Orthorhombic PbHg2S2Se from first principles

This crystal was modelled from CdHg2S2Se (Cmc21) by replacing Cd by Pb.

VASP relaxed the cell in HSE06, with PBE PAW potentials (S, Se, Hg, Pb_d), a 450 eV cutoff, Gaussian smearing of 0.02 eV, 25% exact exchange screened at 0.2 1/Å, and energies, forces and stresses corrected to twice the k-points along each axis by r2SCAN's change. A copy was also relaxed with r2SCAN (VASP) and the machine-learned potential PET-OMat-S.

Computing times, on virtual CPUs of a shared Intel Xeon server
Method | k-points | One run
HSE06 (VASP) | 3×3×3 | 11 min on 16 CPUs
r2SCAN (VASP) | 4×4×4 | 3.7 min on 8 CPUs
revTPSS (VASP) | 4×4×4 | 9.4 min on 2 CPUs
TPSSh (VASP) | 2×2×2 | 4.6 min on 6 CPUs
PET-OMat-S | n/a | under 1 s on 1 CPU
One run is the wall time to compute the 12-atom cell from scratch, at fixed geometry with those k-points, plus any analysis of its bands, orbitals and charges, which differs between methods. Semilocal runs correct the energies, forces and stresses of HSE06 (VASP) for a coarse k-mesh, and a single run's time leaves them out.

Spin-orbit coupling is left out of the properties listed below, though the crystal holds Hg and Pb. The formation energy's elemental references include the S8 molecule. The HSE06 k-mesh is coarse, which can put its gap about 0.05 eV off.

Property | HSE06 | r2SCAN | PET-OMat-S
Band gap (eV) | 2.13 | 1.63 | n/a
Formation energy (eV/atom) | −0.280 | −0.283 | −0.223
Volume per atom (Å³) | 29.85 | 29.79 | 30.78
Bulk modulus (GPa) | n/a | n/a | 39
Harmonic-mean electron mass (m_e) | n/a | 0.943 | n/a
Harmonic-mean hole mass (m_e) | n/a | 1.36 | n/a

SOGGA11 in the program VASP disagrees on the harmonic-mean electron mass, giving 1.870 m_e.

At 0 K, PET-OMat-S finds no imaginary vibration in a supercell of 24 atoms.

data_PbHg2S2Se
_symmetry_space_group_name_H-M 'Cmc21'
_symmetry_Int_Tables_number 36
_cell_length_a 13.366
_cell_length_b 7.872
_cell_length_c 6.808
_cell_angle_alpha 90
_cell_angle_beta 90
_cell_angle_gamma 90
loop_
_atom_site_label
_atom_site_fract_x
_atom_site_fract_y
_atom_site_fract_z
S1 0.1836 0.1477 0.1252
Se1 0 0.7 0.113
Pb1 0 0.3172 0.0377
Hg1 0.3244 0.3407 0.0014

Hg has 3 S at 2.56 to 2.57 and 1 Se at 2.70 Å; Pb has 2 S at 2.86 and 2 Se at 2.89 to 3.06 Å.